Relaxed structures: TaNbAl6

One point defect at a time was put into TaNbAl6: Al vacancy (next to 8 Al and 4 Nb); Al vacancy (next to 8 Al, 2 Nb and 2 Ta); Nb vacancy. The perfect cell has 32 atoms. Its lattice was held, and the atoms relaxed.

A neutral Al vacancy (next to 8 Al and 4 Nb) in TaNbAl6 (P4/mmm), 32-atom cell, relaxed in PBE (GPAW):
{"group": "I4/mmm", "cell": {"a": 7.712, "c": 17.21}, "sites": [["Al", "2a", 0, 0, 0], ["Al", "4c", 0, 0.5, 0], ["Al", "8f", 0.25, 0.25, 0.25], ["Al", "16n", 0, 0.2469, 0.3781], ["Al", "16n", 0, 0.251, 0.1251], ["Nb", "8h", 0.2465, 0.2465, 0], ["Ta", "4d", 0, 0.5, 0.25], ["Ta", "4e", 0, 0, 0.2516]]}

A neutral Al vacancy (next to 8 Al, 2 Nb and 2 Ta) in TaNbAl6 (P4/mmm), 32-atom cell, relaxed in PBE (GPAW):
{"group": "Imm2", "cell": {"a": 7.712, "b": 7.712, "c": 17.21}, "sites": [["Al", "2a", 0, 0, 0.1247], ["Al", "2a", 0, 0, 0.6252], ["Al", "2a", 0, 0, 0.8753], ["Al", "2b", 0, 0.5, 0.1251], ["Al", "2b", 0, 0.5, 0.3755], ["Al", "2b", 0, 0.5, 0.625], ["Al", "2b", 0, 0.5, 0.8747], ["Al", "4c", 0.2424, 0, 0.4954], ["Al", "4c", 0.2472, 0, 0.9981], ["Al", "4d", 0, 0.2423, 0.2544], ["Al", "4d", 0, 0.2475, 0.7517], ["Al", "8e", 0.239, 0.2387, 0.3752], ["Al", "8e", 0.2494, 0.2508, 0.1248], ["Nb", "4c", 0.2451, 0.5, 0.7476], ["Nb", "4c", 0.2477, 0.5, 0.2501], ["Ta", "4d", 0, 0.253, 0.0001], ["Ta", "4d", 0, 0.2544, 0.5021]]}

A neutral Nb vacancy in TaNbAl6 (P4/mmm), 32-atom cell, relaxed in PBE (GPAW):
{"group": "I4/mmm", "cell": {"a": 7.712, "c": 17.21}, "sites": [["Al", "4d", 0, 0.5, 0.25], ["Al", "4e", 0, 0, 0.2466], ["Al", "8h", 0.2398, 0.2398, 0], ["Al", "16n", 0, 0.2479, 0.3759], ["Al", "16n", 0, 0.2533, 0.1262], ["Nb", "2b", 0, 0, 0.5], ["Nb", "4c", 0, 0.5, 0], ["Ta", "8f", 0.25, 0.25, 0.25]]}
